Relaxed structures: PdNi3

Films of PdNi3 with (10-10) faces were cut to different thicknesses. Each has the bulk's composition, and bare surfaces. Indices refer to the conventional cell of the ordered crystal (R-3m). On the cubic axes of the simpler crystal in which Ni and Pd aren't told apart, (10-10) is of the type {211}. The in-plane lattice was held at the bulk's, and all atoms relaxed.

The (10-10) surface of PdNi3 (R-3m), 3.7 Å film, spin-polarized, relaxed in PBEsol:
20
Lattice="24.4968 0 0 0 2.5646 0 0 0 15.9614" pbc="T T F"
Pd 8.25 1.282 6.539
Ni 14.21 1.282 6.635
Ni 2.258 1.282 6.751
Ni 20.432 1.282 6.788
Pd 16.371 0 7.051
Ni 4.215 0 7.227
Ni 22.396 0 7.259
Ni 10.304 0 7.367
Pd 0 1.282 7.981
Ni 6.119 1.282 7.962
Ni 12.248 1.282 7.981
Ni 18.378 1.282 7.999
Ni 14.192 0 8.594
Ni 2.101 0 8.703
Ni 20.282 0 8.734
Pd 8.125 0 8.91
Ni 4.064 1.282 9.173
Ni 22.239 1.282 9.211
Ni 10.287 1.282 9.326
Pd 16.247 1.282 9.422

The (10-10) surface of PdNi3 (R-3m), 4.4 Å film, spin-polarized, relaxed in PBEsol:
24
Lattice="24.4968 0 0 0 2.5646 0 0 0 16.7017" pbc="T T F"
Ni 2.345 1.282 6.692
Pd 8.24 1.282 6.744
Ni 14.237 1.282 6.752
Ni 20.432 1.282 6.763
Pd 16.36 0 7.144
Ni 22.36 0 7.173
Ni 4.2 0 7.353
Ni 10.272 0 7.51
Pd 0.017 1.282 7.535
Ni 12.242 1.282 7.937
Ni 6.113 1.282 8.031
Ni 18.422 1.282 7.954
Ni 2.052 0 8.671
Ni 14.24 0 8.748
Ni 20.421 0 8.765
Pd 8.149 0 9.167
Ni 22.39 1.282 9.192
Ni 3.966 1.282 9.349
Ni 10.303 1.282 9.529
Pd 16.302 1.282 9.557
Ni 12.23 0 9.938
Ni 18.426 0 9.95
Ni 5.821 0 10.01
Pd 24.422 0 9.958

The (10-10) surface of PdNi3 (R-3m), 4.4 Å film, spin-polarized, relaxed in r2SCAN:
24
Lattice="24.6073 0 0 0 2.5819 0 0 0 16.7017" pbc="T T F"
Ni 2.333 1.291 6.605
Ni 14.266 1.291 6.641
Pd 8.229 1.291 6.685
Ni 20.452 1.291 6.706
Pd 16.392 0 7.114
Ni 22.399 0 7.125
Ni 4.174 0 7.335
Ni 10.255 0 7.515
Pd 24.584 1.291 7.554
Ni 12.319 1.291 7.96
Ni 18.483 1.291 8.014
Ni 6.126 1.291 8.089
Ni 2.076 0 8.613
Ni 14.326 0 8.688
Ni 20.491 0 8.742
Pd 8.226 0 9.147
Ni 22.555 1.291 9.187
Ni 4.029 1.291 9.367
Ni 10.41 1.291 9.577
Pd 16.417 1.291 9.588
Ni 12.358 0 9.996
Pd 24.581 0 10.017
Ni 5.869 0 10.097
Ni 18.544 0 10.061

The (10-10) surface of PdNi3 (R-3m), 5.2 Å film, spin-polarized, relaxed in PBEsol:
28
Lattice="24.4968 0 0 0 2.5646 0 0 0 17.4421" pbc="T T F"
Pd 8.32 1.282 6.401
Ni 2.293 1.282 6.662
Ni 20.418 1.282 6.749
Ni 14.225 1.282 6.793
Pd 16.339 0 7.334
Ni 22.348 0 7.29
Ni 4.16 0 7.358
Ni 10.329 0 7.422
Pd 24.486 1.282 7.651
Ni 6.091 1.282 7.908
Ni 12.231 1.282 8.03
Ni 18.411 1.282 8.063
Ni 2.099 0 8.649
Pd 8.166 0 8.721
Ni 20.414 0 8.721
Ni 14.232 0 8.793
Ni 4.1 1.282 9.412
Ni 22.417 1.282 9.379
Ni 10.241 1.282 9.534
Pd 16.342 1.282 9.791
Ni 6.002 0 10.02
Ni 12.172 0 10.084
Pd 24.489 0 10.108
Ni 18.48 0 10.152
Ni 2.107 1.282 10.649
Ni 20.41 1.282 10.693
Ni 14.038 1.282 10.781
Pd 8.011 1.282 11.041

The (10-10) surface of PdNi3 (R-3m), 5.2 Å film, spin-polarized, relaxed in r2SCAN:
28
Lattice="24.6073 0 0 0 2.5819 0 0 0 17.4421" pbc="T T F"
Pd 8.336 1.291 6.355
Ni 2.283 1.291 6.574
Ni 20.437 1.291 6.714
Ni 14.23 1.291 6.82
Ni 22.405 0 7.2
Ni 4.16 0 7.272
Pd 16.36 0 7.33
Ni 10.347 0 7.357
Pd 24.554 1.291 7.615
Ni 6.122 1.291 7.902
Ni 12.25 1.291 8.113
Ni 18.477 1.291 8.122
Ni 2.118 0 8.582
Pd 8.202 0 8.721
Ni 20.506 0 8.721
Ni 14.286 0 8.86
Ni 4.154 1.291 9.329
Ni 22.535 1.291 9.32
Ni 10.283 1.291 9.54
Pd 16.458 1.291 9.827
Pd 0.044 0 10.112
Ni 6.057 0 10.085
Ni 12.245 0 10.17
Ni 18.607 0 10.242
Ni 2.175 1.291 10.622
Ni 20.575 1.291 10.728
Ni 14.122 1.291 10.868
Pd 8.069 1.291 11.087

The (10-10) surface of PdNi3 (R-3m), 5.9 Å film, spin-polarized, relaxed in PBEsol:
32
Lattice="24.4968 0 0 0 2.5646 0 0 0 18.1824" pbc="T T F"
Pd 8.257 1.282 6.477
Ni 14.227 1.282 6.728
Ni 2.282 1.282 6.795
Ni 20.463 1.282 6.777
Pd 16.398 0 6.989
Ni 22.379 0 7.335
Ni 4.178 0 7.391
Ni 10.311 0 7.389
Pd 0.007 1.282 7.843
Ni 6.108 1.282 8.011
Ni 12.236 1.282 8.02
Ni 18.442 1.282 7.999
Ni 14.19 0 8.708
Ni 2.101 0 8.779
Pd 8.17 0 8.819
Ni 20.37 0 8.764
Ni 4.126 1.282 9.419
Pd 16.327 1.282 9.363
Ni 22.396 1.282 9.403
Ni 10.306 1.282 9.474
Ni 6.055 0 10.184
Ni 12.261 0 10.162
Ni 18.388 0 10.172
Pd 24.49 0 10.339
Ni 2.118 1.282 10.847
Ni 14.186 1.282 10.793
Ni 20.319 1.282 10.792
Pd 8.099 1.282 11.194
Ni 4.034 0 11.405
Ni 22.215 0 11.387
Ni 10.27 0 11.454
Pd 16.239 0 11.705

The (10-10) surface of PdNi3 (R-3m), 5.9 Å film, spin-polarized, relaxed in r2SCAN:
32
Lattice="24.6073 0 0 0 2.5819 0 0 0 18.1824" pbc="T T F"
Pd 8.323 1.291 6.415
Ni 2.26 1.291 6.749
Ni 14.249 1.291 6.693
Ni 20.526 1.291 6.715
Pd 16.426 0 6.982
Ni 22.448 0 7.31
Ni 4.167 0 7.392
Ni 10.366 0 7.353
Pd 24.569 1.291 7.829
Ni 6.121 1.291 7.987
Ni 12.271 1.291 8.02
Ni 18.503 1.291 8.01
Ni 14.266 0 8.701
Ni 20.454 0 8.726
Ni 2.125 0 8.751
Pd 8.188 0 8.786
Pd 16.419 1.291 9.397
Ni 22.482 1.291 9.431
Ni 4.153 1.291 9.457
Ni 10.341 1.291 9.482
Ni 6.105 0 10.173
Ni 12.337 0 10.163
Ni 18.486 0 10.196
Pd 0.039 0 10.353
Ni 14.242 1.291 10.83
Ni 20.44 1.291 10.791
Ni 2.159 1.291 10.872
Pd 8.181 1.291 11.2
Ni 22.347 0 11.434
Ni 4.081 0 11.467
Ni 10.358 0 11.489
Pd 16.284 0 11.768
